Relaxed structures: Pb2SnTiO6

In Pb2SnTiO6, every Pb atom was replaced by Mg or Ge. Each began in the structure of Pb2SnTiO6, and the atoms and the lattice relaxed within its symmetry.

Ge2SnTiO6 (P4/mmm), unstable to distortion according to a learned potential, relaxed in PBEsol (GPAW):
{"group": "P4/mmm", "cell": {"a": 3.933, "c": 7.814}, "sites": [["Ge", "2g", 0, 0, 0.2346], ["O", "2e", 0, 0.5, 0.5], ["O", "2f", 0, 0.5, 0], ["O", "2h", 0.5, 0.5, 0.2409], ["Sn", "1d", 0.5, 0.5, 0.5], ["Ti", "1c", 0.5, 0.5, 0]]}
